Sr2TaZrO6 (R-3)

This crystal was derived from Ca2TaPbO6 (R3) by replacing Pb by Zr, then replacing Ca by Sr.

We optimised the atoms and lattice with plane-wave r2SCAN in our DFT code, keeping the symmetry. For comparison we relaxed it with PBEsol (our DFT code) and the machine-learned potential MACE-MPA-0.

Computing times, on virtual CPUs of a shared AMD EPYC server
Method | k-points | One run
r2SCAN (our DFT code) | 7×7×7 | 46 s on 1 CPU
r2SCAN (VASP) | 7×7×7 | not given
PBEsol (our DFT code) | 7×7×7 | 33 s on 1 CPU
r2SCAN (our DFT code, second run) | 7×7×7 | 46 s on 1 CPU
OFR2 (VASP) | 7×7×7 | not given
HSE06 (our DFT code) | 7×7×7 | 61 s on 6 CPUs
MACE-MPA-0 | n/a | under 1 s on 1 CPU
One run is the wall time to compute the 10-atom cell from scratch, at fixed geometry with those k-points, plus any analysis of its bands, orbitals and charges, which differs between methods.

The density of states is a broadened average over interpolated bands, and can be 20% or more from the value at the Fermi level itself.

The crystal is trigonal (R-3). Its primitive cell in POSCAR format:
Sr2TaZrO6
1.0
2.8894 1.6682 4.6746
-2.8894 1.6682 4.6746
0 -3.3364 4.6746
O Sr Ta Zr
6 2 1 1
Direct
0.9972 0.0983 0.5352
0.0983 0.5352 0.9972
0.5352 0.9972 0.0983
0.4856 0.0487 0.5867
0.0487 0.5867 0.4856
0.5867 0.4856 0.0487
0.0426 0.0426 0.0426
0.5413 0.5413 0.5413
0.2919 0.2919 0.2919
0.7919 0.7919 0.7919

Property | Method and value
Formation energy (eV/atom) | r2SCAN gives −3.350, PBEsol gives −3.160, MACE-MPA-0 gives −3.205
Volume per atom (Å³) | r2SCAN gives 13.52, PBEsol gives 13.33, MACE-MPA-0 gives 13.86
Density of states at E_F (states/eV per atom) | r2SCAN gives 0.21, PBEsol gives 0.21
Highest phonon at Γ (cm⁻¹) | PBEsol gives 777, MACE-MPA-0 gives 663

It has no band gap in r2SCAN, and the states at the Fermi level are mainly Ta d and Zr d. It has none in HSE06 either.

At 0 K, PBEsol finds a vibration that is very soft or unstable.